Computed properties of Sn3Ta2Se7Te3 (P3m1)

Sn3Ta2Se7Te3 was modelled from Hf3Ta2Se7Te3 (P3m1; itself made from HfSe2 by substitution) by replacing Hf by Sn.

Method
VASP relaxed the cell in r2SCAN+D3(BJ), with PBE PAW potentials (Se, Sn_d, Te, Ta_pv), a 450 eV cutoff, Gaussian smearing of 0.1 eV. That geometry also served for LDA (Quantum ESPRESSO) and SG4 (VASP). A copy was also relaxed with rev-vdW-DF2 (VASP).

Computing times, on virtual CPUs of a shared Intel Xeon server
Method | k-points | One run
r2SCAN+D3(BJ) (VASP) | 9×9×1 | not given
r2SCAN+D3(BJ) (GPAW) | 9×9×1 | 25 min on 8 CPUs
rev-vdW-DF2 (VASP) | 9×9×1 | not given
LDA (Quantum ESPRESSO) | 9×9×1 | not given
SG4 (VASP) | 9×9×1 | not given
r2SCAN+rVV10 (VASP) | 9×9×1 | not given
One run is the wall time to compute the 15-atom cell from scratch, at fixed geometry with those k-points, plus any analysis of its bands, orbitals and charges, which differs between methods.

SG4 is a GGA for solids, built on the semiclassical atom's expansion to fourth order. The density of states is a broadened average over interpolated bands, and can be 20% or more from the value at the Fermi level itself.

Structure
Trigonal, P3m1 (No. 156), with a = 3.763 Å, c = 32.212 Å
Se 1c (2/3, 1/3, 0.1516), 1b (1/3, 2/3, 0.0591), 1b (1/3, 2/3, 0.2455), 1c (2/3, 1/3, 0.5482), 1b (1/3, 2/3, 0.4550), 1b (1/3, 2/3, 0.6421), 1b (1/3, 2/3, 0.8507)
Te 1c (2/3, 1/3, 0.3461), 1c (2/3, 1/3, 0.7419), 1c (2/3, 1/3, 0.9503)
Sn 1a (0, 0, 0.0096), 1a (0, 0, 0.4055), 1a (0, 0, 0.8008)
Ta 1a (0, 0, 0.1985), 1a (0, 0, 0.5951)

Properties
Formation energy (eV/atom): r2SCAN+D3(BJ) gives −0.431, rev-vdW-DF2 gives −0.349
Volume per atom (Å³): r2SCAN+D3(BJ) gives 26.34, rev-vdW-DF2 gives 26.03
Density of states within 0.4 eV of E_F (states/eV per atom): r2SCAN+D3(BJ) gives 0.47, rev-vdW-DF2 gives 0.57, LDA gives 0.53, SG4 gives 0.51

It has no band gap in r2SCAN+D3(BJ).